Relaxed structures: In3GaSe3S

Biaxial strain was applied to In3GaSe3S in the (0001) plane. Positive strain is tensile. Indices refer to the conventional cell of the ordered crystal (P3m1). The atoms and the rest of the lattice relaxed, so that the only stress is the imposed one.

In3GaSe3S (P3m1), -1% biaxial strain in the (0001) plane, relaxed in PBE+D3(BJ) (Quantum ESPRESSO):
{"group": "P3m1", "cell": {"a": 3.889, "c": 16.532}, "sites": [["Ga", "1b", "1/3", "2/3", 0.1636], ["In", "1b", "1/3", "2/3", 0.3224], ["In", "1c", "2/3", "1/3", 0.6715], ["In", "1c", "2/3", "1/3", 0.8405], ["S", "1b", "1/3", "2/3", 0.9124], ["Se", "1b", "1/3", "2/3", 0.5888], ["Se", "1c", "2/3", "1/3", 0.0954], ["Se", "1c", "2/3", "1/3", 0.4053]]}

In3GaSe3S (P3m1), -0.5% biaxial strain in the (0001) plane, relaxed in PBE+D3(BJ) (Quantum ESPRESSO):
{"group": "P3m1", "cell": {"a": 3.909, "c": 16.48}, "sites": [["Ga", "1b", "1/3", "2/3", 0.1633], ["In", "1b", "1/3", "2/3", 0.3227], ["In", "1c", "2/3", "1/3", 0.6713], ["In", "1c", "2/3", "1/3", 0.8409], ["S", "1b", "1/3", "2/3", 0.9123], ["Se", "1b", "1/3", "2/3", 0.589], ["Se", "1c", "2/3", "1/3", 0.0955], ["Se", "1c", "2/3", "1/3", 0.4051]]}

In3GaSe3S (P3m1), +0.5% biaxial strain in the (0001) plane, relaxed in PBE+D3(BJ) (Quantum ESPRESSO):
{"group": "P3m1", "cell": {"a": 3.948, "c": 16.376}, "sites": [["Ga", "1b", "1/3", "2/3", 0.1626], ["In", "1b", "1/3", "2/3", 0.3232], ["In", "1c", "2/3", "1/3", 0.6708], ["In", "1c", "2/3", "1/3", 0.8417], ["S", "1b", "1/3", "2/3", 0.912], ["Se", "1b", "1/3", "2/3", 0.5893], ["Se", "1c", "2/3", "1/3", 0.0955], ["Se", "1c", "2/3", "1/3", 0.4048]]}

In3GaSe3S (P3m1), +1% biaxial strain in the (0001) plane, relaxed in PBE+D3(BJ) (Quantum ESPRESSO):
{"group": "P3m1", "cell": {"a": 3.968, "c": 16.323}, "sites": [["Ga", "1b", "1/3", "2/3", 0.1623], ["In", "1b", "1/3", "2/3", 0.3234], ["In", "1c", "2/3", "1/3", 0.6706], ["In", "1c", "2/3", "1/3", 0.8421], ["S", "1b", "1/3", "2/3", 0.9119], ["Se", "1b", "1/3", "2/3", 0.5895], ["Se", "1c", "2/3", "1/3", 0.0955], ["Se", "1c", "2/3", "1/3", 0.4046]]}

In3GaSe3S (P3m1), +1% biaxial strain in the (0001) plane, other dimensions held, relaxed in PBE+D3(BJ) (Quantum ESPRESSO):
{"group": "P3m1", "cell": {"a": 3.968, "c": 16.428}, "sites": [["Ga", "1b", "1/3", "2/3", 0.1628], ["In", "1b", "1/3", "2/3", 0.3231], ["In", "1c", "2/3", "1/3", 0.671], ["In", "1c", "2/3", "1/3", 0.8416], ["S", "1b", "1/3", "2/3", 0.9111], ["Se", "1b", "1/3", "2/3", 0.5903], ["Se", "1c", "2/3", "1/3", 0.0963], ["Se", "1c", "2/3", "1/3", 0.4039]]}
